Relaxed structures: Li8N2Te

In Li8N2Te, one Te atom in 4 was replaced by Cl, Se or Br. All runs used one cell of 44 atoms, in which the atoms and the lattice relaxed.

Li8N2Te (I41md), relaxed in r2SCAN+D4:
{"group": "I4_1md", "cell": {"a": 7.142, "c": 10.15}, "sites": [["Li", "4a", 0, 0, 0.5808], ["Li", "4a", 0, 0, 0.9989], ["Li", "8b", 0, 0.3456, 0.0643], ["Li", "16c", 0.1861, 0.2546, 0.7013], ["N", "8b", 0, 0.231, 0.8729], ["Te", "4a", 0, 0, 0.2692]]}

Li8N2Te (I41md), relaxed in HISS:
{"group": "I4_1md", "cell": {"a": 7.13, "c": 10.124}, "sites": [["Li", "4a", 0, 0, 0.5803], ["Li", "4a", 0, 0, 0.9976], ["Li", "8b", 0, 0.3458, 0.0643], ["Li", "16c", 0.1855, 0.253, 0.702], ["N", "8b", 0, 0.2312, 0.8726], ["Te", "4a", 0, 0, 0.2688]]}

Cl substituting for Te in Li8N2Te (I41md), 1 in 4, spin-polarized, relaxed in r2SCAN (doubtful: the result may have an error that comes from the set-up or the analysis):
{"group": "Pmm2", "cell": {"a": 7.148, "b": 7.15, "c": 10.315}, "sites": [["Cl", "1a", 0, 0, 0.3473], ["Li", "1a", 0, 0, 0.582], ["Li", "1a", 0, 0, 0.9954], ["Li", "1b", 0, 0.5, 0.2421], ["Li", "1b", 0, 0.5, 0.8268], ["Li", "1c", 0.5, 0, 0.3323], ["Li", "1c", 0.5, 0, 0.7503], ["Li", "1d", 0.5, 0.5, 0.0778], ["Li", "1d", 0.5, 0.5, 0.4962], ["Li", "2e", 0.1533, 0, 0.8114], ["Li", "2f", 0.3451, 0.5, 0.3123], ["Li", "2g", 0, 0.3473, 0.0573], ["Li", "2h", 0.5, 0.1534, 0.5669], ["Li", "4i", 0.1865, 0.2548, 0.7007], ["Li", "4i", 0.2445, 0.1854, 0.4541], ["Li", "4i", 0.2543, 0.3102, 0.948], ["Li", "4i", 0.313, 0.2448, 0.1965], ["N", "2e", 0.2709, 0, 0.6253], ["N", "2f", 0.2307, 0.5, 0.1212], ["N", "2g", 0, 0.2327, 0.8673], ["N", "2h", 0.5, 0.267, 0.3713], ["Te", "1b", 0, 0.5, 0.5139], ["Te", "1c", 0.5, 0, 0.0199], ["Te", "1d", 0.5, 0.5, 0.7673]]}

Cl substituting for Te in Li8N2Te (I41md), 1 in 4, spin-polarized, relaxed in PBEsol (doubtful: the result may have an error that comes from the set-up or the analysis):
{"group": "Pmm2", "cell": {"a": 7.122, "b": 7.134, "c": 10.232}, "sites": [["Cl", "1a", 0, 0, 0.338], ["Li", "1a", 0, 0, 0.5814], ["Li", "1a", 0, 0, 0.998], ["Li", "1b", 0, 0.5, 0.2446], ["Li", "1b", 0, 0.5, 0.828], ["Li", "1c", 0.5, 0, 0.3323], ["Li", "1c", 0.5, 0, 0.7509], ["Li", "1d", 0.5, 0.5, 0.0788], ["Li", "1d", 0.5, 0.5, 0.4982], ["Li", "2e", 0.1543, 0, 0.8123], ["Li", "2f", 0.3443, 0.5, 0.3131], ["Li", "2g", 0, 0.3477, 0.058], ["Li", "2h", 0.5, 0.1543, 0.5658], ["Li", "4i", 0.1869, 0.2555, 0.7], ["Li", "4i", 0.2431, 0.1859, 0.4522], ["Li", "4i", 0.256, 0.3107, 0.948], ["Li", "4i", 0.314, 0.2449, 0.1973], ["N", "2e", 0.2706, 0, 0.6242], ["N", "2f", 0.2303, 0.5, 0.1212], ["N", "2g", 0, 0.2318, 0.8691], ["N", "2h", 0.5, 0.2679, 0.3712], ["Te", "1b", 0, 0.5, 0.5157], ["Te", "1c", 0.5, 0, 0.0209], ["Te", "1d", 0.5, 0.5, 0.768]]}

Cl substituting for Te in Li8N2Te (I41md), 1 in 4, spin-polarized, relaxed in r2SCAN+D4 (doubtful: the result may have an error that comes from the set-up or the analysis):
{"group": "Pmm2", "cell": {"a": 7.124, "b": 7.126, "c": 10.274}, "sites": [["Cl", "1a", 0, 0, 0.346], ["Li", "1a", 0, 0, 0.5818], ["Li", "1a", 0, 0, 0.9958], ["Li", "1b", 0, 0.5, 0.2423], ["Li", "1b", 0, 0.5, 0.8267], ["Li", "1c", 0.5, 0, 0.3322], ["Li", "1c", 0.5, 0, 0.7503], ["Li", "1d", 0.5, 0.5, 0.0779], ["Li", "1d", 0.5, 0.5, 0.4963], ["Li", "2e", 0.1535, 0, 0.8116], ["Li", "2f", 0.345, 0.5, 0.3122], ["Li", "2g", 0, 0.3471, 0.0573], ["Li", "2h", 0.5, 0.1536, 0.5668], ["Li", "4i", 0.1864, 0.2549, 0.7007], ["Li", "4i", 0.2443, 0.1854, 0.4541], ["Li", "4i", 0.2546, 0.3103, 0.9481], ["Li", "4i", 0.3128, 0.2444, 0.1966], ["N", "2e", 0.2708, 0, 0.6251], ["N", "2f", 0.2306, 0.5, 0.1212], ["N", "2g", 0, 0.2327, 0.8673], ["N", "2h", 0.5, 0.267, 0.3712], ["Te", "1b", 0, 0.5, 0.5138], ["Te", "1c", 0.5, 0, 0.0199], ["Te", "1d", 0.5, 0.5, 0.7672]]}

Se substituting for Te in Li8N2Te (I41md), 1 in 4, relaxed in r2SCAN:
{"group": "Pmm2", "cell": {"a": 7.112, "b": 7.152, "c": 10.118}, "sites": [["Li", "1a", 0, 0, 0.0099], ["Li", "1a", 0, 0, 0.5824], ["Li", "1b", 0, 0.5, 0.249], ["Li", "1b", 0, 0.5, 0.83], ["Li", "1c", 0.5, 0, 0.3289], ["Li", "1c", 0.5, 0, 0.7465], ["Li", "1d", 0.5, 0.5, 0.0849], ["Li", "1d", 0.5, 0.5, 0.4981], ["Li", "2e", 0.1539, 0, 0.8186], ["Li", "2f", 0.3454, 0.5, 0.313], ["Li", "2g", 0, 0.3476, 0.0634], ["Li", "2h", 0.5, 0.1544, 0.5607], ["Li", "4i", 0.1872, 0.2529, 0.7011], ["Li", "4i", 0.2395, 0.1828, 0.4477], ["Li", "4i", 0.256, 0.315, 0.9516], ["Li", "4i", 0.3085, 0.2417, 0.2022], ["N", "2e", 0.2683, 0, 0.6216], ["N", "2f", 0.2296, 0.5, 0.1237], ["N", "2g", 0, 0.231, 0.8751], ["N", "2h", 0.5, 0.2677, 0.3708], ["Se", "1a", 0, 0, 0.273], ["Te", "1b", 0, 0.5, 0.5186], ["Te", "1c", 0.5, 0, 0.0198], ["Te", "1d", 0.5, 0.5, 0.769]]}

Se substituting for Te in Li8N2Te (I41md), 1 in 4, relaxed in PBEsol:
{"group": "Pmm2", "cell": {"a": 7.08, "b": 7.12, "c": 10.088}, "sites": [["Li", "1a", 0, 0, 0.0105], ["Li", "1a", 0, 0, 0.5837], ["Li", "1b", 0, 0.5, 0.25], ["Li", "1b", 0, 0.5, 0.831], ["Li", "1c", 0.5, 0, 0.3301], ["Li", "1c", 0.5, 0, 0.7475], ["Li", "1d", 0.5, 0.5, 0.0858], ["Li", "1d", 0.5, 0.5, 0.4991], ["Li", "2e", 0.1549, 0, 0.8187], ["Li", "2f", 0.3446, 0.5, 0.3132], ["Li", "2g", 0, 0.3466, 0.0636], ["Li", "2h", 0.5, 0.1553, 0.561], ["Li", "4i", 0.1878, 0.2542, 0.7005], ["Li", "4i", 0.2382, 0.1833, 0.4473], ["Li", "4i", 0.2573, 0.3145, 0.9511], ["Li", "4i", 0.3078, 0.2403, 0.2015], ["N", "2e", 0.2687, 0, 0.6215], ["N", "2f", 0.2292, 0.5, 0.1236], ["N", "2g", 0, 0.2306, 0.8749], ["N", "2h", 0.5, 0.2681, 0.3708], ["Se", "1a", 0, 0, 0.2729], ["Te", "1b", 0, 0.5, 0.519], ["Te", "1c", 0.5, 0, 0.0197], ["Te", "1d", 0.5, 0.5, 0.7691]]}

Se substituting for Te in Li8N2Te (I41md), 1 in 4, relaxed in r2SCAN+D4:
{"group": "Pmm2", "cell": {"a": 7.088, "b": 7.127, "c": 10.082}, "sites": [["Li", "1a", 0, 0, 0.0098], ["Li", "1a", 0, 0, 0.5823], ["Li", "1b", 0, 0.5, 0.2491], ["Li", "1b", 0, 0.5, 0.83], ["Li", "1c", 0.5, 0, 0.3289], ["Li", "1c", 0.5, 0, 0.7466], ["Li", "1d", 0.5, 0.5, 0.0849], ["Li", "1d", 0.5, 0.5, 0.4982], ["Li", "2e", 0.1541, 0, 0.8185], ["Li", "2f", 0.3452, 0.5, 0.313], ["Li", "2g", 0, 0.3473, 0.0635], ["Li", "2h", 0.5, 0.1546, 0.5608], ["Li", "4i", 0.1872, 0.2532, 0.7011], ["Li", "4i", 0.2393, 0.1828, 0.4478], ["Li", "4i", 0.2562, 0.315, 0.9517], ["Li", "4i", 0.3084, 0.2414, 0.2022], ["N", "2e", 0.2683, 0, 0.6216], ["N", "2f", 0.2295, 0.5, 0.1237], ["N", "2g", 0, 0.231, 0.875], ["N", "2h", 0.5, 0.2677, 0.3708], ["Se", "1a", 0, 0, 0.2728], ["Te", "1b", 0, 0.5, 0.5185], ["Te", "1c", 0.5, 0, 0.0197], ["Te", "1d", 0.5, 0.5, 0.7689]]}

Se substituting for Te in Li8N2Te (I41md), 1 in 4, relaxed in HSE06:
{"group": "Pmm2", "cell": {"a": 7.082, "b": 7.121, "c": 10.074}, "sites": [["Li", "1a", 0, 0, 0.0092], ["Li", "1a", 0, 0, 0.5823], ["Li", "1b", 0, 0.5, 0.2487], ["Li", "1b", 0, 0.5, 0.8302], ["Li", "1c", 0.5, 0, 0.3291], ["Li", "1c", 0.5, 0, 0.7461], ["Li", "1d", 0.5, 0.5, 0.085], ["Li", "1d", 0.5, 0.5, 0.4977], ["Li", "2e", 0.1541, 0, 0.8185], ["Li", "2f", 0.3452, 0.5, 0.313], ["Li", "2g", 0, 0.3471, 0.0637], ["Li", "2h", 0.5, 0.1547, 0.5609], ["Li", "4i", 0.1869, 0.2526, 0.7013], ["Li", "4i", 0.24, 0.1826, 0.448], ["Li", "4i", 0.2556, 0.3153, 0.9518], ["Li", "4i", 0.3087, 0.242, 0.2023], ["N", "2e", 0.2682, 0, 0.6214], ["N", "2f", 0.2297, 0.5, 0.1235], ["N", "2g", 0, 0.231, 0.8749], ["N", "2h", 0.5, 0.2676, 0.3707], ["Se", "1a", 0, 0, 0.2725], ["Te", "1b", 0, 0.5, 0.5185], ["Te", "1c", 0.5, 0, 0.0193], ["Te", "1d", 0.5, 0.5, 0.7687]]}

Se substituting for Te in Li8N2Te (I41md), 1 in 4, relaxed in HISS:
{"group": "Pmm2", "cell": {"a": 7.076, "b": 7.113, "c": 10.055}, "sites": [["Li", "1a", 0, 0, 0.0083], ["Li", "1a", 0, 0, 0.5812], ["Li", "1b", 0, 0.5, 0.248], ["Li", "1b", 0, 0.5, 0.8297], ["Li", "1c", 0.5, 0, 0.3284], ["Li", "1c", 0.5, 0, 0.7453], ["Li", "1d", 0.5, 0.5, 0.0844], ["Li", "1d", 0.5, 0.5, 0.4969], ["Li", "2e", 0.1537, 0, 0.8184], ["Li", "2f", 0.3456, 0.5, 0.3129], ["Li", "2g", 0, 0.3473, 0.0638], ["Li", "2h", 0.5, 0.1544, 0.5609], ["Li", "4i", 0.1864, 0.2516, 0.7018], ["Li", "4i", 0.2411, 0.1823, 0.4485], ["Li", "4i", 0.2546, 0.3156, 0.9523], ["Li", "4i", 0.309, 0.2429, 0.2029], ["N", "2e", 0.2679, 0, 0.6212], ["N", "2f", 0.2298, 0.5, 0.1234], ["N", "2g", 0, 0.2311, 0.8748], ["N", "2h", 0.5, 0.2674, 0.3706], ["Se", "1a", 0, 0, 0.2723], ["Te", "1b", 0, 0.5, 0.5181], ["Te", "1c", 0.5, 0, 0.0192], ["Te", "1d", 0.5, 0.5, 0.7685]]}

Br substituting for Te in Li8N2Te (I41md), 1 in 4, spin-polarized, relaxed in r2SCAN:
{"group": "Pmm2", "cell": {"a": 7.149, "b": 7.175, "c": 10.338}, "sites": [["Br", "1a", 0, 0, 0.6735], ["Li", "1a", 0, 0, 0.0074], ["Li", "1a", 0, 0, 0.417], ["Li", "1b", 0, 0.5, 0.248], ["Li", "1b", 0, 0.5, 0.6659], ["Li", "1c", 0.5, 0, 0.1727], ["Li", "1c", 0.5, 0, 0.7577], ["Li", "1d", 0.5, 0.5, 0.5035], ["Li", "1d", 0.5, 0.5, 0.9223], ["Li", "2e", 0.347, 0, 0.9426], ["Li", "2f", 0.1534, 0.5, 0.4308], ["Li", "2g", 0, 0.1533, 0.1893], ["Li", "2h", 0.5, 0.3456, 0.6874], ["Li", "4i", 0.1883, 0.2487, 0.5439], ["Li", "4i", 0.2449, 0.313, 0.8034], ["Li", "4i", 0.2557, 0.1858, 0.2988], ["Li", "4i", 0.3096, 0.2538, 0.0515], ["N", "2e", 0.2329, 0, 0.1339], ["N", "2f", 0.2678, 0.5, 0.6273], ["N", "2g", 0, 0.2709, 0.3747], ["N", "2h", 0.5, 0.2307, 0.8786], ["Te", "1b", 0, 0.5, 0.9794], ["Te", "1c", 0.5, 0, 0.4856], ["Te", "1d", 0.5, 0.5, 0.2326]]}

Br substituting for Te in Li8N2Te (I41md), 1 in 4, spin-polarized, relaxed in PBEsol (doubtful: this method may have relaxed the cell to another structure than the given one):
{"group": "Pmm2", "cell": {"a": 7.147, "b": 7.166, "c": 10.152}, "sites": [["Br", "1a", 0, 0, 0.282], ["Li", "1a", 0, 0, 0.002], ["Li", "1a", 0, 0, 0.5861], ["Li", "1b", 0, 0.5, 0.2482], ["Li", "1b", 0, 0.5, 0.8297], ["Li", "1c", 0.5, 0, 0.3316], ["Li", "1c", 0.5, 0, 0.7511], ["Li", "1d", 0.5, 0.5, 0.0786], ["Li", "1d", 0.5, 0.5, 0.4998], ["Li", "2e", 0.155, 0, 0.8156], ["Li", "2f", 0.3439, 0.5, 0.3144], ["Li", "2g", 0, 0.3484, 0.0608], ["Li", "2h", 0.5, 0.1544, 0.5649], ["Li", "4i", 0.187, 0.2552, 0.7012], ["Li", "4i", 0.2452, 0.1886, 0.4517], ["Li", "4i", 0.2564, 0.3123, 0.9502], ["Li", "4i", 0.3176, 0.2476, 0.1989], ["N", "2e", 0.2696, 0, 0.6224], ["N", "2f", 0.2311, 0.5, 0.1212], ["N", "2g", 0, 0.2305, 0.8723], ["N", "2h", 0.5, 0.2694, 0.3722], ["Te", "1b", 0, 0.5, 0.5191], ["Te", "1c", 0.5, 0, 0.0217], ["Te", "1d", 0.5, 0.5, 0.7693]]}

Br substituting for Te in Li8N2Te (I41md), 1 in 4, spin-polarized, relaxed in r2SCAN+D4:
{"group": "Pmm2", "cell": {"a": 7.125, "b": 7.151, "c": 10.297}, "sites": [["Br", "1a", 0, 0, 0.6748], ["Li", "1a", 0, 0, 0.007], ["Li", "1a", 0, 0, 0.4169], ["Li", "1b", 0, 0.5, 0.2481], ["Li", "1b", 0, 0.5, 0.6661], ["Li", "1c", 0.5, 0, 0.1728], ["Li", "1c", 0.5, 0, 0.7575], ["Li", "1d", 0.5, 0.5, 0.5034], ["Li", "1d", 0.5, 0.5, 0.9222], ["Li", "2e", 0.3469, 0, 0.9426], ["Li", "2f", 0.1536, 0.5, 0.431], ["Li", "2g", 0, 0.1535, 0.1891], ["Li", "2h", 0.5, 0.3455, 0.6874], ["Li", "4i", 0.1883, 0.2484, 0.5439], ["Li", "4i", 0.2445, 0.3128, 0.8032], ["Li", "4i", 0.2559, 0.1858, 0.2988], ["Li", "4i", 0.3097, 0.2541, 0.0514], ["N", "2e", 0.2329, 0, 0.1338], ["N", "2f", 0.2678, 0.5, 0.6273], ["N", "2g", 0, 0.2708, 0.3749], ["N", "2h", 0.5, 0.2307, 0.8786], ["Te", "1b", 0, 0.5, 0.9795], ["Te", "1c", 0.5, 0, 0.4856], ["Te", "1d", 0.5, 0.5, 0.2327]]}
